Crystal record: RuAlN (P4/nmm)

RuAlN was modelled from TaAlN (P4/nmm; itself made from TaMoN by substitution) by replacing Ta by Nb, then replacing Nb by Ru.

We optimised the atoms and lattice with plane-wave PBE in Quantum ESPRESSO, keeping the symmetry.

Computing times, on virtual CPUs of a shared server
Method | k-points | One run
PBE (Quantum ESPRESSO) | 14×14×5 | 2.2 min on 2 CPUs
r2SCAN (VASP) | 14×14×5 | not given
One run is the wall time to compute the 6-atom cell from scratch, at fixed geometry with those k-points, plus any analysis of its bands, orbitals and charges, which differs between methods.

The cell's proportions changed by 34% as it relaxed. A machine-learned potential finds that this structure, once disturbed, distorts and gains at least 23 meV per atom. The density of states is a broadened average over interpolated bands, and can be 20% or more from the value at the Fermi level itself.

{"space_group": "P4/nmm (No. 129, origin choice 1)", "abc_angstrom": [2.713, 2.713, 11.037], "angles": [90, 90, 90], "sites": [["N", "2c", 0, 0.5, 0.3486], ["Al", "2c", 0, 0.5, 0.0948], ["Ru", "2c", 0.5, 0, 0.2756]]}

Property | PBE
Formation energy (eV/atom) | 0.306
Volume per atom (Å³) | 13.53
Density of states at E_F (states/eV per atom) | 0.37

It has no band gap in PBE. The machine-learned potential PET-MAD-S 1.6 has no result, as it relaxes the crystal to another structure.

In PBE it is unstable against its elements.